Relaxed structures: MgCu2SiS2Se2

One point defect at a time was put into MgCu2SiS2Se2: Si-on-Mg antisite; Mg interstitial. The perfect cell has 32 atoms. Its lattice was held, and the atoms relaxed.

MgCu2SiS2Se2 (C2), relaxed in HSE06:
{"group": "C2", "cell": {"a": 11.933, "b": 5.549, "c": 5.559, "beta": 116.98}, "sites": [["Cu", "4c", 0.2499, 0.4999, 0.7231], ["Mg", "2a", 0, 0.5118, 0], ["S", "4c", 0.1216, 0.7701, 0.3971], ["Se", "4c", 0.1284, 0.2212, 0.8548], ["Si", "2b", 0, 0.9856, 0.5]]}

A neutral Si-on-Mg antisite in MgCu2SiS2Se2 (C2), 32-atom cell, relaxed in HSE06:
32
Lattice="2.5243 5.5491 -4.9524 -2.5243 5.5491 4.9524 11.9331 0 0.0057" pbc="T T T"
Cu 4.846 5.544 -3.588
S 2.989 4.281 -3.004
S 8.978 7.102 -2.699
Si 13.206 5.479 -2.499
Si 7.214 8.235 -2.388
S 11.509 4.266 -1.965
S 5.502 7.031 -1.928
Cu 3.71 2.75 -1.405
Cu 3.681 8.346 -1.356
Cu 9.654 5.436 -1.265
Se 1.916 1.24 -0.706
Se 7.832 3.92 -0.722
Se 1.902 6.773 -0.744
Se 7.753 9.646 -0.656
Si 5.967 0.257 0.003
Mg 0 2.837 0
Mg 5.967 5.562 0.003
Mg 0 8.369 0
Se 10.018 1.24 0.711
Se 4.101 3.92 0.728
Se 10.031 6.773 0.75
Se 4.18 9.646 0.662
Cu 2.279 5.436 1.27
Cu 8.223 2.75 1.411
Cu 8.252 8.346 1.362
S 6.431 7.031 1.934
S 0.424 4.266 1.97
Si 4.719 8.235 2.394
Si -1.273 5.479 2.505
S 2.955 7.102 2.705
S 8.944 4.281 3.009
Cu 7.087 5.544 3.594

A neutral Si-on-Mg antisite in MgCu2SiS2Se2 (C2), 32-atom cell, relaxed in PBEsol:
32
Lattice="2.5074 5.5116 -4.9255 -2.5074 5.5116 4.9255 11.7191 0 -0.0627" pbc="T T T"
Cu 4.785 5.5 -3.571
S 3.009 4.234 -2.971
S 8.869 7.028 -2.711
Si 1.273 5.438 -2.494
Si 7.094 8.183 -2.404
S 11.276 4.222 -2.042
S 5.361 6.983 -1.96
Cu 3.662 2.707 -1.418
Cu 9.496 5.384 -1.318
Cu 3.627 8.299 -1.341
Se 1.914 1.232 -0.678
Se 7.724 3.893 -0.723
Se 1.907 6.728 -0.717
Se 7.63 9.613 -0.676
Si 5.86 0.352 -0.031
Mg 0 2.829 0
Mg 5.86 5.538 -0.031
Mg 0 8.316 0
Se 9.805 1.232 0.615
Se 4.09 9.613 0.614
Se 3.995 3.893 0.66
Se 9.812 6.728 0.655
Cu 2.224 5.384 1.255
Cu 8.092 8.299 1.279
Cu 8.057 2.707 1.355
S 6.358 6.983 1.898
S 0.444 4.222 1.979
Si 4.625 8.183 2.342
Si 10.446 5.438 2.432
S 2.85 7.028 2.648
S 8.71 4.234 2.909
Cu 6.934 5.5 3.508

A neutral Si-on-Mg antisite in MgCu2SiS2Se2 (C2), 32-atom cell, relaxed in r2SCAN:
32
Lattice="2.5165 5.5278 -4.9358 -2.5165 5.5278 4.9358 11.8466 0 -0.0196" pbc="T T T"
Cu 4.819 5.519 -3.574
S 2.999 4.259 -2.989
S 8.944 7.069 -2.691
Si 13.116 5.455 -2.519
Si 7.168 8.203 -2.393
S 11.407 4.243 -1.991
S 5.443 7.001 -1.941
Cu 3.691 2.734 -1.414
Cu 3.662 8.315 -1.355
Cu 9.589 5.411 -1.289
Se 1.917 1.239 -0.69
Se 7.789 3.91 -0.717
Se 1.903 6.75 -0.733
Se 7.712 9.617 -0.658
Si 5.923 0.29 -0.01
Mg 0 2.829 0
Mg 5.923 5.545 -0.01
Mg 0 8.337 0
Se 4.134 9.617 0.638
Se 9.93 1.239 0.671
Se 4.057 3.91 0.697
Se 9.944 6.75 0.713
Cu 2.257 5.411 1.269
Cu 8.185 8.315 1.336
Cu 8.155 2.734 1.395
S 6.403 7.001 1.921
S 0.44 4.243 1.971
Si 4.679 8.203 2.373
Si -1.27 5.455 2.5
S 2.902 7.069 2.672
S 8.847 4.259 2.969
Cu 7.028 5.519 3.554

A neutral Mg interstitial in MgCu2SiS2Se2 (C2), 32-atom cell, relaxed in HSE06:
33
Lattice="2.5243 5.5491 -4.9524 -2.5243 5.5491 4.9524 11.9331 0 0.0057" pbc="T T T"
Mg 8.585 5.51 -4.86
Se 12.231 6.425 -4.032
Cu 4.91 5.506 -3.607
S 3.04 4.181 -2.968
Si 2.449 6.453 -3.016
S 8.897 6.978 -2.915
Si 7.196 8.154 -2.396
S 11.227 4.047 -1.853
S 5.494 6.978 -1.91
Cu 3.611 8.272 -1.361
Cu 3.772 2.624 -1.332
Cu 9.576 5.499 -1.29
Mg 1.482 4.092 -1.015
Se 1.805 1.279 -0.686
Se 7.76 3.891 -0.661
Se 7.897 9.455 -0.69
Se 1.827 6.693 -0.621
Mg 5.889 5.531 0.022
Mg 11.913 8.363 0.02
Mg 10.606 3.104 0.184
Se 9.979 6.779 0.732
Se 4.112 9.483 0.73
Se 4.02 3.9 0.761
Cu 8.138 8.201 1.429
Cu 8.198 2.731 1.504
Cu 2.236 5.423 1.451
S 0.296 4.193 1.917
S 6.329 6.915 1.975
Si -1.27 5.54 2.5
Si 4.667 8.138 2.489
S 8.964 4.289 3.017
S 3.005 6.894 3.045
Cu 7.139 5.549 3.624

A neutral Mg interstitial in MgCu2SiS2Se2 (C2), 32-atom cell, relaxed in PBEsol:
33
Lattice="2.5074 5.5116 -4.9255 -2.5074 5.5116 4.9255 11.7191 0 -0.0627" pbc="T T T"
Mg 8.482 5.485 -4.857
Se 12.004 6.338 -4.063
Cu 4.801 5.454 -3.59
Si 2.475 6.432 -2.998
S 3.039 4.125 -2.924
S 8.819 6.923 -2.911
Si 7.099 8.092 -2.406
S 11.044 4.057 -1.951
S 5.372 6.922 -1.946
Cu 3.54 8.198 -1.414
Cu 3.681 2.592 -1.329
Cu 9.396 5.432 -1.327
Mg 1.483 4.095 -0.951
Se 7.636 3.868 -0.681
Se 7.81 9.401 -0.7
Se 1.755 1.269 -0.649
Se 1.806 6.685 -0.591
Mg 5.788 5.512 -0.007
Mg 11.664 8.335 -0.045
Mg 10.424 3.033 0.065
Se 9.753 6.733 0.64
Se 3.998 9.438 0.645
Se 3.939 3.878 0.717
Cu 8.078 2.702 1.429
Cu 2.192 5.387 1.421
Cu 7.975 8.153 1.367
S 0.332 4.149 1.893
S 6.238 6.877 1.943
Si 4.545 8.092 2.424
Si -1.261 5.492 2.477
S 8.734 4.256 2.912
S 2.882 6.834 2.994
Cu 6.995 5.532 3.557

A neutral Mg interstitial in MgCu2SiS2Se2 (C2), 32-atom cell, relaxed in r2SCAN:
33
Lattice="2.5165 5.5278 -4.9358 -2.5165 5.5278 4.9358 11.8466 0 -0.0196" pbc="T T T"
Mg 8.506 5.474 -4.846
Se 12.203 6.44 -4.075
Cu 4.851 5.472 -3.593
Si 2.491 6.439 -2.992
S 3.046 4.135 -2.935
S 8.876 6.945 -2.916
Si 7.17 8.12 -2.389
S 11.164 4.059 -1.911
S 5.473 6.93 -1.914
Cu 3.545 8.172 -1.472
Cu 3.743 2.617 -1.325
Cu 9.517 5.475 -1.317
Mg 1.482 4.083 -0.975
Se 1.806 1.276 -0.667
Se 7.716 3.882 -0.669
Se 7.854 9.428 -0.678
Se 1.795 6.673 -0.579
Mg 5.859 5.51 0.027
Mg 11.802 8.335 0.008
Mg 10.479 3.181 0.141
Se 9.873 6.75 0.697
Se 4.042 9.421 0.671
Se 3.991 3.89 0.751
Cu 8.061 8.168 1.41
Cu 8.152 2.712 1.481
Cu 2.224 5.405 1.452
S 0.314 4.192 1.9
S 6.297 6.888 1.972
Si -1.271 5.522 2.499
Si 4.616 8.106 2.456
S 8.869 4.262 2.98
S 2.955 6.86 3.035
Cu 7.076 5.514 3.589
